Sr3Ga2SnSi (Imm2)

Sr3Ga2SnSi was built from Sr3Al2SnGe (Imm2) by replacing Al by Ga, then replacing Ge by Si.

How was it computed?
We optimised the atoms and lattice with plane-wave r2SCAN, keeping the symmetry. For comparison we relaxed it with the hybrid HSE06, PBEsol and the machine-learned potential PET-OMAD-S.

Computing times, on virtual CPUs of a shared AMD EPYC server
Method | k-points | One run
r2SCAN | 8×8×8 | 2.2 min on 1 CPU
PBEsol | 8×8×8 | 79 s on 1 CPU
r2SCAN+SOC | 8×8×8 | 2.5 min on 2 CPUs
HSE06 | 7×7×7 | 66 s on 8 CPUs
PET-OMAD-S | n/a | under 1 s on 1 CPU
One run is the wall time to compute the 7-atom cell from scratch, at fixed geometry with those k-points, plus any analysis of its bands, orbitals and charges, which differs between methods.

HSE06 tends to make a metal's bands too wide and its moments too large, so a GGA is often nearer to measurement. The density of states is a broadened average over interpolated bands, and can be 20% or more from the value at the Fermi level itself.

Where are the atoms?
The crystal is orthorhombic (Imm2). Its primitive cell in POSCAR format:
Sr3Ga2SnSi
1.0
-4.3145 0 0
0 4.8613 0
2.1573 -2.4307 -9.6635
Ga Si Sr Sn
2 1 3 1
Direct
0.8858 0.3858 0.7716
0.7601 0.2601 0.5202
0.4559 0.4559 0.9118
0.9982 0.9982 0.9965
0.6334 0.6334 0.2668
0.3216 0.8216 0.6432
0.1791 0.1791 0.3582

What does the calculation predict?
Property | r2SCAN | HSE06 | PBEsol | PET-OMAD-S
Formation energy (eV/atom) | −0.639 | −0.568 | −0.571 | −0.559
Volume per atom (Å³) | 28.96 | 29.12 | 28.04 | 28.04
Bulk modulus (GPa) | n/a | 42 | 43 | 39
Density of states at E_F (states/eV per atom) | 0.28 | 0.25 | 0.31 | n/a
Shear modulus (GPa) | n/a | 32 | 31 | 28
Debye temperature from elasticity (K) | n/a | 284 | 279 | 265
Highest phonon at Γ (cm⁻¹) | 267 | 274 | 274 | 277

It has no band gap in r2SCAN, and the states at the Fermi level are mainly Ga p and Sr d. It has none in HSE06 either.

What is known of its stability?
At 0 K, r2SCAN finds no imaginary vibration at the zone centre.